Trigonal GaScAl2N4 from first principles

GaScAl2N4 was derived from YScAl2N4 (R-3m; itself made from ScN by substitution) by replacing Y by Ga.

Method
PBEsol: plane-wave DFT (VASP), gave the structure
PET-OMat-S: machine-learned potential, relaxed for itself

Computing times, on virtual CPUs of a shared server
Method | k-points | One run
PBEsol (VASP) | 14×14×14 | 3.9 min on 2 CPUs
PET-OMat-S | n/a | under 1 s on 1 CPU
One run is the wall time to compute the 8-atom cell from scratch, at fixed geometry with those k-points, plus any analysis of its bands, orbitals and charges, which differs between methods.

Structure
The crystal is trigonal (R-3m). Its primitive cell in JSON:
{"lattice_angstrom": [[-2.9793, 0.0, 0.0], [1.4897, -2.5802, 0.0], [0.0, -1.7201, 9.6916]], "species": ["N", "N", "N", "N", "Al", "Al", "Sc", "Ga"], "fractional": [[0.6241, 0.2481, 0.1278], [0.3759, 0.7519, 0.8722], [0.1208, 0.2415, 0.6377], [0.8792, 0.7585, 0.3623], [0.2514, 0.5027, 0.2459], [0.7486, 0.4973, 0.7541], [0.5, 0.0, 0.5], [0.0, 0.0, 0.0]]}

Sc has 6 N at 2.18 Å; Al has 6 N at 2.06 to 2.07 Å; Ga has 6 N at 2.12 Å.

Properties
Property | Method and value
Band gap (eV) | PBEsol gives 1.19
Formation energy (eV/atom) | PBEsol gives −1.214, PET-OMat-S gives −1.081
Volume per atom (Å³) | PBEsol gives 9.31, PET-OMat-S gives 9.55
Bulk modulus (GPa) | PET-OMat-S gives 219

In PBEsol the gap is indirect; the valence edge is mainly N p; the conduction edge is mainly Sc d.

Stability
At 0 K, PET-OMat-S finds no imaginary vibration in a supercell of 32 atoms.